Computed properties of Ga3V3P8 (P-6)

Ga3V3P8 was derived from Ga3V3N8 (P-6; itself made from Si3N4 by substitution) by replacing N by P.

How was it computed?
We optimised the atoms and lattice with plane-wave PBEsol, keeping the symmetry. For comparison we relaxed it with r2SCAN+rVV10.

Computing times, on virtual CPUs of a shared Intel Xeon (Granite Rapids) server
Method | k-points | One run
PBEsol | 4×4×9 | 2 min on 1 CPU
r2SCAN+rVV10 | 4×4×9 | 2.1 min on 1 CPU
One run is the wall time to compute the 14-atom cell from scratch, at fixed geometry with those k-points, plus any analysis of its bands, orbitals and charges, which differs between methods.

An atom moved by 0.9 Å as the cell relaxed, so its bonds may not be those that it was built with. A machine-learned potential finds that this structure, once disturbed, distorts and gains at least 98 meV per atom. The density of states is a broadened average over interpolated bands, and can be 20% or more from the value at the Fermi level itself. The formation energy's elemental references include orthorhombic P.

What does the calculation predict?
Formation energy (eV/atom): PBEsol gives −0.015, r2SCAN+rVV10 gives −0.082
Volume per atom (Å³): PBEsol gives 19.62, r2SCAN+rVV10 gives 20.26
Density of states within 0.4 eV of E_F (states/eV per atom): PBEsol gives 0.44, r2SCAN+rVV10 gives 0.38

It has no band gap in PBEsol, and the states at the Fermi level are mainly V d. The machine-learned potential SevenNet-0 has no result, as it relaxes the crystal to another structure.

Where are the atoms?
The crystal is hexagonal (P-6). Its primitive cell in extended XYZ format, in Å:
14
Lattice="9.4189 0 0 -4.7094 8.157 0 0 0 3.5744" pbc="T T T"
P 0 5.438 1.787
P 4.709 2.719 0
P -2.432 5.239 1.787
P -2.518 8.097 0
P 3.562 6.289 0
P 1.388 3.431 1.787
P -1.044 1.928 0
P 1.044 7.643 1.787
V -1.346 7.354 1.787
V -0.986 3.314 1.787
V 2.332 5.646 1.787
Ga 2.452 2.302 0
Ga 5.477 4.882 0
Ga 6.199 0.973 0